Relaxed structures: HfAuN

Films of HfAuN were cut with (11-20) or (10-11) faces. Each has the bulk's composition, and bare surfaces. Indices refer to the conventional cell of the ordered crystal (R-3m). The in-plane lattice was held at the bulk's, and all atoms relaxed.

HfAuN (R-3m), relaxed in PBEsol:
{"group": "R-3m", "cell": {"a": 3.522, "c": 26.695}, "sites": [["Au", "6c", 0, 0, 0.1299], ["Hf", "6c", 0, 0, 0.284], ["N", "6c", 0, 0, 0.3662]]}

The (11-20) surface of HfAuN (R-3m), 10.5 Å film, relaxed in r2SCAN:
36
Lattice="9.2431 0.0124 0 -1.3656 5.9817 0 0 0 21.789" pbc="T T F"
Au 5.249 2.546 6.409
Au 2.628 3.448 6.409
N 8.188 0.831 6.459
N -0.31 5.163 6.459
Hf 0.956 1.218 6.575
Hf 6.922 4.776 6.575
Au 3.415 0.771 8.158
Hf 7.484 1.709 8.189
Hf 0.393 4.285 8.189
Au 4.462 5.223 8.158
N 0.392 2.166 8.274
N 7.485 3.828 8.274
N 8.144 0.812 9.998
Hf 1.064 1.281 10.037
Au 5.148 2.223 9.984
Au 2.729 3.771 9.984
Hf 6.813 4.713 10.037
N -0.266 5.182 9.998
Au 3.412 0.78 11.805
Hf 7.496 1.722 11.752
N 0.417 2.191 11.791
N 7.461 3.803 11.791
Hf 0.381 4.272 11.752
Au 4.465 5.214 11.805
N 8.168 0.837 13.515
N -0.29 5.157 13.515
Hf 1.076 1.294 13.6
Au 5.145 2.232 13.631
Au 2.732 3.762 13.631
Hf 6.801 4.7 13.6
Hf 7.605 1.785 15.214
Hf 0.273 4.209 15.214
N 0.373 2.172 15.33
N 7.505 3.822 15.33
Au 3.311 0.457 15.38
Au 4.566 5.537 15.38

The (11-20) surface of HfAuN (R-3m), 10.5 Å film, relaxed in PBEsol:
36
Lattice="9.1295 -0.0008 0 -1.3573 5.9452 0 0 0 21.789" pbc="T T F"
N 8.078 0.816 6.463
N -0.305 5.129 6.463
Hf 0.954 1.216 6.589
Au 5.147 2.462 6.57
Au 2.626 3.482 6.57
Hf 6.818 4.729 6.589
Au 3.384 0.768 8.178
Hf 7.386 1.68 8.204
Hf 0.386 4.265 8.204
Au 4.388 5.176 8.178
N 0.388 2.151 8.282
N 7.385 3.794 8.282
N 8.04 0.794 10.004
Hf 1.063 1.276 10.04
Au 5.062 2.188 9.988
Au 2.71 3.756 9.988
Hf 6.709 4.669 10.04
N -0.267 5.15 10.004
Hf 7.387 1.696 11.749
Hf 0.385 4.248 11.749
Au 3.389 0.784 11.801
N 0.411 2.177 11.785
N 7.361 3.767 11.785
Au 4.384 5.161 11.801
N 8.063 0.821 13.507
N -0.291 5.123 13.507
Hf 1.064 1.292 13.585
Au 5.067 2.204 13.611
Au 2.705 3.741 13.611
Hf 6.708 4.652 13.585
Au 3.304 0.51 15.219
Hf 7.497 1.756 15.2
Hf 0.275 4.188 15.2
Au 4.468 5.435 15.219
N 0.373 2.156 15.326
N 7.399 3.788 15.326
